Relaxed structures: SnF2

In SnF2, a fraction x of the Sn atoms was replaced by Ge. Every composition used one cell of 12 atoms with 4 of these sites, and the atoms and the lattice relaxed.

Sn3GeF8 (C2), relaxed in PBEsol (VASP):
{"group": "C2", "cell": {"a": 7.012, "b": 7.131, "c": 8.123, "beta": 92.15}, "sites": [["F", "4c", 0.0362, 0.1895, 0.3356], ["F", "4c", 0.08, 0.8012, 0.1713], ["F", "4c", 0.1952, 0.5514, 0.4419], ["F", "4c", 0.2041, 0.4323, 0.0937], ["Ge", "2b", 0, 0.0065, 0.5], ["Sn", "2a", 0, 0.0166, 0], ["Sn", "4c", 0.0171, 0.514, 0.748]]}

SnGeF4 (C2221), relaxed in PBEsol (VASP):
{"group": "C222_1", "cell": {"a": 6.916, "b": 7.17, "c": 8.051}, "sites": [["F", "8c", 0.0561, 0.1942, 0.587], ["F", "8c", 0.2002, 0.4409, 0.3235], ["Ge", "4b", 0, 0.0104, 0.75], ["Sn", "4a", 0.0207, 0.5, 0]]}

SnGe3F8 (C2), relaxed in PBEsol (VASP):
{"group": "C2", "cell": {"a": 7.058, "b": 6.95, "c": 7.909, "beta": 92.48}, "sites": [["F", "4c", 0.0412, 0.1843, 0.8307], ["F", "4c", 0.081, 0.7921, 0.6712], ["F", "4c", 0.1941, 0.5536, 0.9282], ["F", "4c", 0.202, 0.4362, 0.6003], ["Ge", "2a", 0, 0.0017, 0], ["Ge", "4c", 0.0126, 0.5213, 0.7493], ["Sn", "2b", 0, 0.0233, 0.5]]}
